Crystal record: KV6Au4 (Fddd)

The starting structure is that of KAu4Sn6 (Fddd), with Sn replaced by V.

VASP relaxed the atoms and the lattice in PBE, with PBE PAW potentials (K_sv, V_pv, Au), a 520 eV cutoff, Gaussian smearing of 0.1 eV and 4×4×4 k-points along the computed cell's own vectors. The spins are collinear and spin–orbit coupling is left out, so no moment has an orbital part. An atom's moment is the part within a sphere round it, so the atoms' moments needn't add up to the cell's.

Computing times, on virtual CPUs of a shared server
Method | k-points | Work | Runs | Total CPU time
PBE (VASP) | 4×4×4 | 1 cell of 22 atoms, relaxed | 6 | 16 h
A total includes any relaxation, mostly from another method's geometry, and further runs for band edges, spin states, other properties or references, whose cells and meshes can differ.

A machine-learned potential finds that the relaxed structure, once disturbed, distorts and gains about 61 meV per atom or more. The atoms moved far, or the cell changed much in shape, as it relaxed. So its bonds may not be those of the starting structure. The PBE formation energy is against the pure elements, each relaxed by the same method, and has no fitted corrections. In a test on known compounds, such values lay typically 0.05 eV per atom from measured enthalpies, and over 0.18 in one case of ten.

The crystal is orthorhombic, Fddd (No. 70, origin choice 1), with a = 7.859 Å, b = 9.712 Å, c = 21.624 Å. These and the sites are of the conventional cell, and the computed one has 22 atoms.

Element | Site | Position | Spin moment in PBE (μB)
K | 8a | 0, 0, 0 | 0.00
V | 32h | 0.1544, 0.0123, 0.6047 | 0.00
V | 16f | 0, 0.3961, 0 | 0.00
Au | 16g | 0, 0, 0.1605 | 0.00
Au | 16g | 0, 0, 0.2882 | 0.00

Net spin moment of the 22-atom cell: PBE gives 0.00 μB
Formation energy: PBE gives 0.236 eV/atom
Volume: PBE gives 18.75 Å³ per atom

In PBE the state given has no atom with a moment of 0.1 μB or more, and no gap or one of under 0.1 eV. Its spins started with sizes of 2.5 μB on V. The crystal was first relaxed from a start with parallel spins, and two other patterns of signs were then tried at that geometry. Both ended with much the same moments as the first. An order that wasn't tried may lie lower. The relaxation kept the symmetry of the atoms and their starting spins. Any distortions of under 0.02 Å were then averaged out.

As the formation energy is positive, the crystal is unstable against its elements in this method.